Relaxed structures from a DFT study of Sb on Se's site in CdSe (P63mc)

They can include metastable forms and reference structures, such as a clean host or a free molecule. Learned potentials proposed many of the starting structures, and made any amorphous part.

A periodic cell (Cd24SbSe23, charge +2, net moment 3 μB), relaxed in DD-RSH-CAM:
48
Lattice="8.6326 0 -7.0431 -4.3163 7.476 -7.0431 4.3163 7.476 7.0431" pbc="T T T"
Cd 1.798 8.509 -10.419
Se 4.299 4.975 -7.899
Se 2.157 8.7 -7.873
Se 6.469 8.729 -7.878
Cd 6.435 6.218 -7.055
Cd 2.147 6.189 -7.01
Cd 4.305 9.965 -7.022
Cd 8.647 9.972 -7.006
Cd 6.484 13.679 -7.047
Se 4.303 2.535 -4.42
Sb 8.631 2.477 -4.426
Se -2.177 6.194 -4.411
Se 2.154 6.248 -4.379
Se 6.433 6.245 -4.417
Se 0.04 10.019 -4.412
Se 4.316 9.979 -4.408
Se 8.623 9.952 -4.377
Se 6.498 13.661 -4.41
Cd 0.018 4.973 -3.551
Cd 4.293 5.008 -3.487
Cd 2.187 8.73 -3.51
Cd 6.452 8.746 -3.509
Cd 4.315 12.441 -3.501
Cd 8.637 12.421 -3.478
Cd 0.052 12.483 -3.466
Cd 8.644 5.425 -3.385
Cd -1.774 8.518 -3.376
Se 2.205 1.212 -0.88
Se -0.009 5.033 -0.881
Se 4.317 4.982 -0.866
Se 2.141 8.731 -0.876
Se 6.455 8.703 -0.876
Se 10.734 8.686 -0.889
Se 4.322 12.445 -0.869
Se 8.617 4.979 -0.844
Se -0.003 12.447 -0.848
Cd -0.008 2.483 -0.491
Cd 4.321 2.515 -0.007
Cd 2.179 6.249 -0.036
Cd 6.447 6.235 0.025
Cd 4.307 9.954 -0.004
Cd 8.588 9.964 -0.025
Cd 2.165 13.665 -0.017
Se 2.226 6.22 2.615
Se 6.502 6.23 2.656
Se 4.324 9.961 2.657
Cd 2.158 8.724 3.485
Cd 6.475 8.713 3.496
